CaFe2O4 (I41/amd)

CaFe2O4 was derived from CdFe2O4 (Fd-3m) by replacing Cd by Ca.

Structure relaxed by PBEsol in the program VASP. Also run on that structure: MS2 (VASP).

Computing times, on virtual CPUs of a shared Intel Xeon server
Method | k-points | One run
PBEsol (VASP) | 7×7×7 | 3.9 min on 16 CPUs
MS2 (VASP) | 7×7×7 | 17 min on 12 CPUs
PBE0 (VASP) | 3×3×3 | 25 min on 16 CPUs
One run is the wall time to compute the 14-atom cell from scratch, at fixed geometry with those k-points, plus any analysis of its bands, orbitals and charges, which differs between methods.

Bulk CaFe2O4 was computed with one antiparallel order, which can lower its symmetry. At its relaxed geometry under PBEsol, the parallel order ends about 185 meV per magnetic atom higher, and no other order was tried.

The crystal is tetragonal (I41/amd). Its primitive cell in fractional coordinates:
a, b, c = 5.955, 6.268, 6.268 Å; α, β, γ = 56.72°, 61.64°, 61.64°
O 0.8672 0.8505 0.8505
O 0.8182 0.3995 0.3995
O 0.3995 0.3828 0.8182
O 0.3995 0.8182 0.3828
O 0.8505 0.8672 0.4318
O 0.8505 0.4318 0.8672
O 0.3828 0.3995 0.3995
O 0.4318 0.8505 0.8505
Fe 0.625 0.625 0.125
Fe 0.625 0.125 0.625
Fe 0.125 0.625 0.625
Fe 0.625 0.625 0.625
Ca 0.25 0.25 0.25
Ca 0 0 0

Ca has 4 O at 2.18 Å; Fe has 6 O at 1.99 to 2.10 Å.

The machine-learned potential PET-OMat-S relaxes the crystal into a higher symmetry, or very nearly so.

Property | Method and value
Band gap (eV) | PBEsol gives 0.00, MS2 gives 1.19
Formation energy (eV/atom) | PBEsol gives −1.716
Volume per atom (Å³) | PBEsol gives 11.76
Harmonic-mean electron mass (m_e) | MS2 gives 2.434

It has no band gap in PBEsol.

A sample of this composition has been made, with a cell that fits Pnma (quoted by Stock et al., 2016).